Relaxed structures: SnSi7

In SnSi7, one Si atom in 28 (site 5 of 7) was replaced by Al, P or As. All runs used one cell of 32 atoms, in which the atoms and the lattice relaxed.

SnSi7 (P2/m), relaxed in r2SCAN:
{"group": "P2/m", "cell": {"a": 6.85, "b": 3.944, "c": 13.082, "beta": 99.92}, "sites": [["Si", "2m", 0.0915, 0, 0.778], ["Si", "2m", 0.1526, 0, 0.9637], ["Si", "2m", 0.3384, 0, 0.5256], ["Si", "2m", 0.384, 0, 0.7087], ["Si", "2n", 0.0773, 0.5, 0.2858], ["Si", "2n", 0.1523, 0.5, 0.4675], ["Si", "2n", 0.3384, 0.5, 0.0212], ["Sn", "2n", 0.4051, 0.5, 0.2203]]}

SnSi7 (P2/m), relaxed in PBEsol:
{"group": "P2/m", "cell": {"a": 6.832, "b": 3.935, "c": 13.045, "beta": 99.93}, "sites": [["Si", "2m", 0.0913, 0, 0.7783], ["Si", "2m", 0.1525, 0, 0.9639], ["Si", "2m", 0.3383, 0, 0.5253], ["Si", "2m", 0.3836, 0, 0.7085], ["Si", "2n", 0.0769, 0.5, 0.2857], ["Si", "2n", 0.1523, 0.5, 0.4675], ["Si", "2n", 0.3382, 0.5, 0.0211], ["Sn", "2n", 0.4052, 0.5, 0.2203]]}

Al substituting for Si (site 5 of 7) in SnSi7 (P2/m), 1 in 28, relaxed in r2SCAN:
32
Lattice="0 -7.8439 0 6.8923 3.9219 0.025 -2.2504 -3.9219 12.9542" pbc="T T T"
Si 2.284 -5.883 0.269
Si 2.238 -1.961 0.256
Si 5.783 -3.954 0.511
Si 5.783 0.032 0.511
Sn 2.286 -5.883 2.841
Sn 2.271 -1.961 2.82
Si 5.78 -3.942 2.893
Si 5.78 0.02 2.893
Si -0.11 -5.883 3.708
Si -0.099 -1.961 3.747
Si 3.608 -3.914 3.787
Si 3.608 -0.007 3.787
Si -0.005 -5.883 6.054
Si 3.491 -3.921 6.149
Si 0.002 -1.961 6.065
Si 3.491 -0.001 6.149
Si 1.153 -7.848 6.817
Si 1.153 -3.918 6.817
Si 4.657 -5.883 6.908
Si 4.649 -1.961 6.92
Si 1.037 -7.834 9.167
Si 4.737 -5.883 9.245
Si 1.037 -3.932 9.167
Si 4.747 -1.961 9.268
Si -1.125 -7.85 10.087
Sn 2.359 -5.883 10.142
Si -1.125 -3.916 10.087
Sn 2.353 -1.961 10.145
Si -1.14 -7.833 12.499
Si -1.14 -3.933 12.499
Al 2.354 -5.883 12.742
Si 2.37 -1.961 12.721

Al substituting for Si (site 5 of 7) in SnSi7 (P2/m), 1 in 28, relaxed in PBEsol:
32
Lattice="0 -7.8186 0 6.876 3.9093 0.0262 -2.2426 -3.9093 12.9197" pbc="T T T"
Si 2.232 -1.955 0.247
Si 2.277 -5.864 0.266
Si 5.773 -3.944 0.51
Si 5.773 0.035 0.51
Sn 2.28 -5.864 2.833
Sn 2.262 -1.955 2.806
Si 5.77 -3.931 2.883
Si 5.77 0.022 2.883
Si -0.112 -5.864 3.697
Si -0.098 -1.955 3.741
Si 3.603 -3.9 3.777
Si 3.603 -0.01 3.777
Si -0.004 -5.864 6.038
Si 3.484 -3.908 6.135
Si 0.005 -1.955 6.054
Si 3.484 -0.001 6.135
Si 1.153 -7.821 6.797
Si 1.153 -3.907 6.797
Si 4.647 -5.864 6.888
Si 4.64 -1.955 6.903
Si 1.034 -7.806 9.143
Si 1.034 -3.922 9.143
Si 4.727 -5.864 9.22
Si 4.739 -1.955 9.246
Si -1.123 -7.826 10.064
Sn 2.357 -5.864 10.123
Si -1.123 -3.902 10.064
Sn 2.348 -1.955 10.118
Si -1.137 -7.81 12.465
Si -1.137 -3.918 12.465
Al 2.353 -5.864 12.72
Si 2.366 -1.955 12.688

P substituting for Si (site 5 of 7) in SnSi7 (P2/m), 1 in 28, relaxed in r2SCAN:
32
Lattice="0 -7.8972 0 6.8373 3.9486 0.008 -2.264 -3.9486 12.8262" pbc="T T T"
Si 2.26 -5.923 0.266
Si 2.27 -1.974 0.27
Si 5.72 -3.971 0.465
Si 5.72 0.022 0.465
Sn 2.268 -5.923 2.825
Si 5.704 -3.941 2.85
Sn 2.29 -1.974 2.831
Si 5.704 -0.007 2.85
Si -0.118 -1.974 3.641
Si -0.122 -5.923 3.663
Si 3.551 -3.956 3.744
Si 3.551 0.007 3.744
Si -0.018 -5.923 6
Si -0.017 -1.974 6.003
Si 3.449 -3.949 6.096
Si 3.449 0.001 6.096
Si 1.124 -7.891 6.746
Si 1.124 -3.954 6.746
Si 4.581 -5.923 6.844
Si 4.587 -1.974 6.83
Si 1.011 -7.909 9.106
Si 1.011 -3.937 9.106
Si 4.702 -5.923 9.189
Si 4.696 -1.974 9.163
Si -1.144 -7.892 9.983
Sn 2.294 -5.923 9.997
Si -1.144 -3.954 9.983
Sn 2.309 -1.974 10.003
Si -1.131 -7.899 12.356
Si -1.131 -3.947 12.356
P 2.325 -5.923 12.577
Si 2.299 -1.974 12.555

P substituting for Si (site 5 of 7) in SnSi7 (P2/m), 1 in 28, relaxed in PBEsol:
32
Lattice="0 -7.8782 0 6.8214 3.9391 0.008 -2.2587 -3.9391 12.7852" pbc="T T T"
Si 2.254 -5.909 0.264
Si 2.267 -1.97 0.269
Si 5.707 -3.954 0.461
Si 5.707 0.014 0.461
Sn 2.261 -5.909 2.816
Si 5.69 -3.929 2.838
Sn 2.287 -1.97 2.825
Si 5.69 -0.01 2.838
Si -0.12 -1.97 3.623
Si -0.124 -5.909 3.652
Si 3.544 -3.949 3.736
Si 3.544 0.01 3.736
Si -0.018 -5.909 5.983
Si -0.018 -1.97 5.982
Si 3.441 -3.94 6.084
Si 3.441 0.001 6.084
Si 1.121 -7.873 6.718
Si 1.121 -3.944 6.718
Si 4.57 -5.909 6.822
Si 4.577 -1.97 6.806
Si 1.006 -7.892 9.074
Si 1.006 -3.926 9.074
Si 4.689 -1.97 9.134
Si 4.694 -5.909 9.162
Si -1.143 -7.871 9.954
Sn 2.289 -5.909 9.963
Si -1.143 -3.946 9.954
Sn 2.306 -1.97 9.97
Si -1.128 -7.882 12.318
Si -1.128 -3.935 12.318
P 2.319 -5.909 12.536
Si 2.294 -1.97 12.517

As substituting for Si (site 5 of 7) in SnSi7 (P2/m), 1 in 28, relaxed in r2SCAN:
32
Lattice="0 -7.9142 0 6.8521 3.9571 0.0123 -2.2609 -3.9571 12.8638" pbc="T T T"
Si 2.261 -5.936 0.274
Si 2.216 -1.979 0.293
Si 5.765 -4.042 0.498
Si 5.765 0.085 0.498
Sn 2.278 -5.936 2.839
Si 5.727 -3.961 2.877
Sn 2.291 -1.979 2.854
Si 5.727 0.004 2.877
Si -0.118 -5.936 3.676
Si -0.111 -1.979 3.679
Si 3.563 -3.964 3.756
Si 3.563 0.007 3.756
Si -0.012 -5.936 6.019
Si -0.009 -1.979 6.026
Si 3.462 -3.958 6.114
Si 3.462 0.001 6.114
Si 1.13 -7.912 6.762
Si 1.13 -3.959 6.762
Si 4.601 -5.936 6.861
Si 4.602 -1.979 6.852
Si 1.01 -7.935 9.121
Si 1.01 -3.936 9.121
Si 4.718 -5.936 9.206
Si 4.708 -1.979 9.19
Si -1.146 -7.909 10.009
Sn 2.296 -5.936 9.958
Si -1.146 -3.962 10.009
Sn 2.317 -1.979 10.034
Si -1.127 -7.914 12.39
Si -1.127 -3.957 12.39
As 2.348 -5.936 12.609
Si 2.308 -1.979 12.592

As substituting for Si (site 5 of 7) in SnSi7 (P2/m), 1 in 28, relaxed in PBEsol:
32
Lattice="0 -7.8919 0 6.8378 3.946 0.0123 -2.2561 -3.946 12.8288" pbc="T T T"
Si 2.257 -5.919 0.271
Si 2.209 -1.973 0.294
Si 5.757 -4.026 0.497
Si 5.757 0.08 0.497
Sn 2.272 -5.919 2.83
Sn 2.286 -1.973 2.85
Si 5.715 -3.948 2.869
Si 5.715 0.002 2.869
Si -0.119 -5.919 3.667
Si 3.557 -3.954 3.75
Si -0.114 -1.973 3.666
Si 3.557 0.008 3.75
Si -0.012 -5.919 6.005
Si -0.009 -1.973 6.009
Si 3.454 -3.947 6.103
Si 3.454 0.001 6.103
Si 1.129 -7.89 6.739
Si 1.129 -3.948 6.739
Si 4.591 -5.919 6.842
Si 4.593 -1.973 6.83
Si 1.004 -7.916 9.093
Si 1.004 -3.922 9.093
Si 4.709 -5.919 9.182
Si 4.703 -1.973 9.164
Sn 2.29 -5.919 9.927
Si -1.145 -7.887 9.984
Si -1.145 -3.951 9.984
Sn 2.316 -1.973 10.007
Si -1.125 -7.894 12.356
Si -1.125 -3.944 12.356
As 2.34 -5.919 12.574
Si 2.303 -1.973 12.559
